Relaxed structures: NiSe

The crystal structure of NiSe was changed from R3m to wurtzite, P4/nmm or P63/mmc. The composition was held, and the atoms and the lattice relaxed within each structure's symmetry.

NiSe (R3m), relaxed in rev-vdW-DF2 (VASP):
{"group": "R3m", "cell": {"a": 9.953, "c": 3.329}, "sites": [["Ni", "9b", 0.0854, 0.1708, 0.9065], ["Se", "9b", 0.2199, 0.4398, 0.0561]]}

NiSe (R3m), relaxed in LDA (SIESTA):
{"group": "R3m", "cell": {"a": 9.766, "c": 3.252}, "sites": [["Ni", "9b", 0.0848, 0.1695, 0.9046], ["Se", "9b", 0.2191, 0.4382, 0.058]]}

NiSe (P63mc), unstable to distortion according to a learned potential, relaxed in rev-vdW-DF2 (VASP):
{"group": "P6_3mc", "cell": {"a": 3.61, "c": 6.576}, "sites": [["Ni", "2b", "1/3", "2/3", 0.0121], ["Se", "2b", "1/3", "2/3", 0.3639]]}

NiSe (P63mc), unstable to distortion according to a learned potential, relaxed in LDA (SIESTA):
{"group": "P6_3mc", "cell": {"a": 3.431, "c": 6.717}, "sites": [["Ni", "2b", "1/3", "2/3", 0.0187], ["Se", "2b", "1/3", "2/3", 0.3573]]}

NiSe (P4/nmm), relaxed in rev-vdW-DF2 (VASP):
{"group": "P4/nmm", "origin": 2, "cell": {"a": 3.606, "c": 5.302}, "sites": [["Ni", "2a", 0.25, 0.75, 0], ["Se", "2c", 0.25, 0.25, 0.2882]]}

NiSe (P4/nmm), relaxed in LDA (SIESTA):
{"group": "P4/nmm", "origin": 2, "cell": {"a": 3.481, "c": 5.198}, "sites": [["Ni", "2a", 0.25, 0.75, 0], ["Se", "2c", 0.25, 0.25, 0.3005]]}

NiSe (P63/mmc), relaxed in rev-vdW-DF2 (VASP):
{"group": "P6_3/mmc", "cell": {"a": 3.684, "c": 5.199}, "sites": [["Ni", "2a", 0, 0, 0], ["Se", "2c", "1/3", "2/3", 0.25]]}

NiSe (P63/mmc), relaxed in LDA (SIESTA):
{"group": "P6_3/mmc", "cell": {"a": 3.634, "c": 5.041}, "sites": [["Ni", "2a", 0, 0, 0], ["Se", "2c", "1/3", "2/3", 0.25]]}
